Relaxed structures: Hg2ZnTe3

Films of Hg2ZnTe3 with (010) faces were cut to different thicknesses. Each has the bulk's composition, and bare surfaces. Indices refer to the conventional cell of the ordered crystal (Cc). On the cubic axes of the simpler crystal in which Zn and Hg aren't told apart, (010) is of the type {110}. The in-plane lattice was held at the bulk's, and all atoms relaxed.

Hg2ZnTe3 (Cc), relaxed in HSE06:
{"group": "Cc", "cell": {"a": 7.853, "b": 13.63, "c": 7.853, "beta": 109.34}, "sites": [["Hg", "4a", 0.0001, 0.0841, 0], ["Hg", "4a", 0.4983, 0.2459, 0.0001], ["Te", "4a", 0.3595, 0.4155, 0.1177], ["Te", "4a", 0.3796, 0.241, 0.6184], ["Te", "4a", 0.3833, 0.0752, 0.138], ["Zn", "4a", 0.4996, 0.0804, 0.5004]]}

Hg2ZnTe3 (Cc), relaxed in r2SCAN:
{"group": "Cc", "cell": {"a": 7.842, "b": 13.628, "c": 7.837, "beta": 109.26}, "sites": [["Hg", "4a", 0.0005, 0.0844, 0.9998], ["Hg", "4a", 0.4976, 0.245, 0], ["Te", "4a", 0.3579, 0.4153, 0.1165], ["Te", "4a", 0.38, 0.2397, 0.6172], ["Te", "4a", 0.3844, 0.074, 0.1402], ["Zn", "4a", 0, 0.42, 0.0009]]}

The (010) surface of Hg2ZnTe3 (Cc), 6.8 Å film, relaxed in HSE06:
12
Lattice="7.8546 -0.0129 0 -2.5864 7.4146 0 0 0 17.7518" pbc="T T F"
Te 2.647 1.053 6.391
Te 5.144 4.563 6.39
Zn 2.835 3.563 7.086
Hg -2.343 7.246 7.055
Te 1.215 4.715 8.765
Hg 3.676 0.177 8.876
Hg 6.31 3.878 8.876
Te 6.436 1.001 8.987
Hg 2.878 3.532 10.697
Zn -2.386 7.277 10.666
Te 2.51 0.862 11.362
Te 5.281 4.754 11.361

The (010) surface of Hg2ZnTe3 (Cc), 6.8 Å film, relaxed in PBEsol:
12
Lattice="7.7726 -0.0057 0 -2.5527 7.336 0 0 0 17.7518" pbc="T T F"
Te 2.629 1.049 6.397
Te 5.093 4.512 6.395
Zn 2.821 3.521 7.124
Hg -2.304 7.165 7.102
Te 1.194 4.675 8.749
Hg 3.622 0.188 8.878
Hg 6.232 3.853 8.874
Te 6.357 1.004 9.003
Hg 2.859 3.494 10.65
Zn -2.342 7.192 10.628
Te 2.483 0.846 11.357
Te 5.239 4.715 11.355

The (010) surface of Hg2ZnTe3 (Cc), 6.8 Å film, relaxed in r2SCAN:
12
Lattice="7.8359 -0.0084 0 -2.5761 7.4031 0 0 0 17.7518" pbc="T T F"
Te 2.647 1.062 6.375
Te 5.129 4.552 6.375
Zn 2.844 3.549 7.094
Hg -2.326 7.229 7.088
Te 1.215 4.709 8.73
Hg 3.646 0.194 8.876
Hg 6.276 3.892 8.876
Te 6.421 1.004 9.021
Hg 2.88 3.523 10.664
Zn -2.362 7.255 10.658
Te 2.499 0.855 11.377
Te 5.276 4.759 11.377

The (010) surface of Hg2ZnTe3 (Cc), 13.5 Å film, relaxed in HSE06:
24
Lattice="7.8546 -0.0129 0 -2.5864 7.4146 0 0 0 24.5207" pbc="T T F"
Te 5.145 4.566 6.29
Te 2.668 1.035 6.356
Zn 2.908 3.516 7.144
Hg -2.287 7.201 7.116
Hg 6.465 3.747 8.616
Hg 3.834 0.088 8.72
Te 1.298 4.653 8.825
Te 6.527 0.946 9.049
Te 5.213 4.781 11.03
Zn 7.793 0.034 11.246
Te 2.495 0.893 11.161
Hg 2.583 3.734 11.237
Zn 3.866 0.041 13.275
Hg 6.51 3.728 13.283
Te 6.422 0.887 13.36
Te 1.286 4.788 13.491
Te 2.6 0.952 15.472
Te 5.225 4.646 15.696
Hg 7.761 0.081 15.801
Hg 2.538 3.754 15.905
Zn -1.019 3.522 17.377
Hg 1.64 7.195 17.405
Te 6.596 1.028 18.165
Te 1.218 4.572 18.231

The (010) surface of Hg2ZnTe3 (Cc), 13.5 Å film, relaxed in PBEsol:
24
Lattice="7.7726 -0.0057 0 -2.5527 7.336 0 0 0 24.5207" pbc="T T F"
Te 5.085 4.516 6.32
Te 2.652 1.033 6.396
Zn 2.892 3.475 7.21
Hg -2.244 7.116 7.185
Hg 6.391 3.721 8.641
Hg 3.789 0.094 8.757
Te 1.287 4.605 8.86
Te 6.459 0.945 9.102
Te 5.164 4.749 11.032
Te 2.461 0.88 11.175
Hg 2.561 3.696 11.249
Zn 7.712 0.043 11.263
Zn 3.826 0.045 13.258
Te 6.347 0.877 13.346
Hg 6.447 3.694 13.272
Te 1.278 4.752 13.489
Te 2.573 0.948 15.419
Te 5.173 4.602 15.661
Hg 7.675 0.091 15.763
Hg 2.505 3.724 15.879
Zn -0.995 3.478 17.31
Hg 1.642 7.113 17.335
Te 6.538 1.03 18.125
Te 1.199 4.519 18.2

The (010) surface of Hg2ZnTe3 (Cc), 13.5 Å film, relaxed in r2SCAN:
24
Lattice="7.8359 -0.0084 0 -2.5761 7.4031 0 0 0 24.5207" pbc="T T F"
Te 2.663 1.049 6.341
Te 5.116 4.563 6.264
Hg -2.272 7.185 7.143
Zn 2.914 3.505 7.157
Hg 6.454 3.75 8.581
Hg 3.816 0.093 8.71
Te 1.31 4.641 8.821
Te 6.513 0.952 9.079
Te 5.208 4.792 11.014
Te 2.479 0.881 11.166
Zn 7.772 0.036 11.259
Hg 2.586 3.723 11.259
Zn 3.854 0.04 13.262
Hg 6.504 3.719 13.262
Te 6.396 0.877 13.355
Te 1.29 4.797 13.507
Te 2.595 0.956 15.442
Te 5.227 4.637 15.7
Hg 7.734 0.089 15.81
Hg 2.536 3.755 15.939
Zn -1.004 3.509 17.364
Hg 1.646 7.181 17.378
Te 6.581 1.045 18.18
Te 1.198 4.568 18.257

The (010) surface of Hg2ZnTe3 (Cc), 20.3 Å film, relaxed in HSE06:
36
Lattice="7.8546 -0.0129 0 -2.5864 7.4146 0 0 0 31.2896" pbc="T T F"
Te 2.702 1.013 6.341
Te 5.18 4.538 6.278
Zn 2.932 3.499 7.11
Hg -2.258 7.179 7.075
Hg 6.472 3.738 8.633
Hg 3.845 0.083 8.729
Te 1.314 4.643 8.777
Te 6.55 0.927 9.001
Te 5.243 4.76 11.047
Zn 7.814 0.017 11.183
Te 2.515 0.88 11.166
Hg 2.607 3.722 11.158
Zn 3.877 0.032 13.308
Te 6.423 0.887 13.277
Hg 6.505 3.73 13.363
Te 1.292 4.781 13.409
Te 2.648 0.915 15.516
Hg 7.816 0.025 15.589
Hg 2.596 3.738 15.701
Te 5.282 4.616 15.774
Hg 3.871 0.029 17.927
Te 6.513 1.067 17.881
Zn 6.511 3.733 17.982
Te 1.203 4.601 18.013
Hg 7.828 0.008 20.131
Zn 2.594 3.731 20.107
Te 5.149 4.581 20.124
Te 2.609 1.06 20.243
Te 1.33 4.641 22.289
Te 6.534 0.929 22.513
Hg 6.48 3.784 22.56
Hg 3.837 0.038 22.657
Hg 2.963 3.466 24.214
Zn -2.288 7.213 24.18
Te 5.336 4.714 24.948
Te 2.546 0.837 25.011

The (010) surface of Hg2ZnTe3 (Cc), 20.3 Å film, relaxed in PBEsol:
36
Lattice="7.7726 -0.0057 0 -2.5527 7.336 0 0 0 31.2896" pbc="T T F"
Te 5.124 4.485 6.342
Te 2.689 1.009 6.414
Zn 2.917 3.458 7.205
Hg -2.213 7.093 7.172
Hg 6.394 3.714 8.698
Hg 3.799 0.092 8.804
Te 1.3 4.597 8.834
Te 6.483 0.926 9.08
Te 5.193 4.728 11.089
Zn 7.732 0.026 11.226
Te 2.479 0.868 11.216
Hg 2.581 3.686 11.191
Zn 3.838 0.035 13.322
Te 6.348 0.878 13.289
Hg 6.443 3.696 13.388
Te 1.286 4.743 13.431
Te 2.628 0.904 15.502
Hg 7.734 0.031 15.584
Hg 2.571 3.702 15.706
Te 5.238 4.569 15.787
Hg 3.833 0.03 17.901
Te 6.448 1.072 17.858
Zn 6.448 3.7 17.967
Te 1.185 4.549 18.001
Hg 7.744 0.015 20.099
Zn 2.569 3.697 20.063
Te 5.089 4.533 20.074
Te 2.583 1.063 20.201
Te 1.32 4.597 22.21
Te 6.463 0.927 22.455
Hg 6.408 3.757 22.485
Hg 3.784 0.049 22.591
Hg 2.95 3.423 24.117
Zn -2.246 7.129 24.085
Te 2.514 0.82 24.948
Te 5.299 4.674 24.876

The (010) surface of Hg2ZnTe3 (Cc), 20.3 Å film, relaxed in r2SCAN:
36
Lattice="7.8359 -0.0084 0 -2.5761 7.4031 0 0 0 31.2896" pbc="T T F"
Te 2.705 1.023 6.329
Te 5.158 4.528 6.256
Zn 2.941 3.486 7.118
Hg -2.235 7.158 7.097
Hg 6.45 3.743 8.618
Hg 3.825 0.096 8.733
Te 1.321 4.634 8.757
Te 6.54 0.93 9.023
Te 5.238 4.771 11.044
Zn 7.792 0.021 11.188
Te 2.497 0.871 11.179
Hg 2.603 3.717 11.152
Zn 3.868 0.031 13.3
Te 6.397 0.881 13.264
Hg 6.487 3.728 13.367
Te 1.295 4.787 13.409
Te 2.653 0.913 15.496
Hg 7.797 0.033 15.581
Hg 2.591 3.739 15.708
Te 5.283 4.61 15.794
Hg 3.857 0.031 17.922
Te 6.501 1.081 17.881
Zn 6.497 3.728 17.989
Te 1.191 4.587 18.026
Hg 7.809 0.011 20.137
Zn 2.586 3.726 20.101
Te 5.127 4.569 20.11
Te 2.608 1.074 20.246
Te 1.334 4.635 22.266
Te 6.527 0.928 22.532
Hg 6.455 3.793 22.556
Hg 3.82 0.045 22.671
Hg 2.971 3.452 24.193
Zn -2.265 7.192 24.171
Te 2.528 0.831 25.034
Te 5.335 4.72 24.961
